Orthorhombic Mo2Co5Ru from first principles

This crystal was built from MoCo3 (P63/mmc) by replacing 16.7% of the Co by Rh in an ordered pattern, then replacing Rh by Ru.

Structure relaxed by PBEsol in our DFT code. Also run on that structure: the hybrid HSE06 (our DFT code) and the hybrid HSE03 (our DFT code). Relaxed separately: the machine-learned potential SevenNet-l3i5.

Computing times, on virtual CPUs of a shared AMD EPYC server
Method | k-points | One run
PBEsol (our DFT code) | 9×9×10 | 1.9 min on 1 CPU
r2SCAN (VASP) | 9×9×10 | not given
HSE06 (our DFT code) | 7×7×8 | 96 s on 6 CPUs
HSE03 (our DFT code) | 7×7×8 | 1.7 min on 6 CPUs
SevenNet-l3i5 | n/a | under 1 s on 1 CPU
One run is the wall time to compute the 8-atom cell from scratch, at fixed geometry with those k-points, plus any analysis of its bands, orbitals and charges, which differs between methods.

The properties listed below are for a state with no moment on Co. HSE06 tends to make a metal's bands too wide and its moments too large, so a GGA is often nearer to measurement. HSE03 tends to make a metal's bands too wide and its moments too large, so a GGA is often nearer to measurement. HSE03 is the screened hybrid HSE with about the range that was first printed for it, which is shorter than HSE06's. The density of states is a broadened average over interpolated bands, and can be 20% or more from the value at the Fermi level itself.

The crystal is orthorhombic (Amm2). Its primitive cell in POSCAR format:
Mo2Co5Ru
1.0
0 0 5.1152
4.4362 0 -2.5576
0 4.0792 0
Ru Co Mo
1 5 2
Direct
0.8395 0.679 0.25
0.1614 0.3228 0.75
0.1694 0.8425 0.75
0.8388 0.1633 0.25
0.3245 0.1633 0.25
0.6731 0.8425 0.75
0.3316 0.6631 0.25
0.6617 0.3235 0.75

Property | Method and value
Formation energy (eV/atom) | PBEsol gives −0.080, SevenNet-l3i5 gives −0.074
Volume per atom (Å³) | PBEsol gives 11.57, SevenNet-l3i5 gives 12.19
Bulk modulus (GPa) | SevenNet-l3i5 gives 245
Density of states at E_F (states/eV per atom) | PBEsol gives 0.92, HSE06 gives 0.43, HSE03 gives 0.51

It has no band gap in PBEsol, and the states at the Fermi level are mainly Co d. It has none in HSE06 or HSE03 either.

At 0 K, SevenNet-l3i5 finds no imaginary vibration in a supercell of 64 atoms.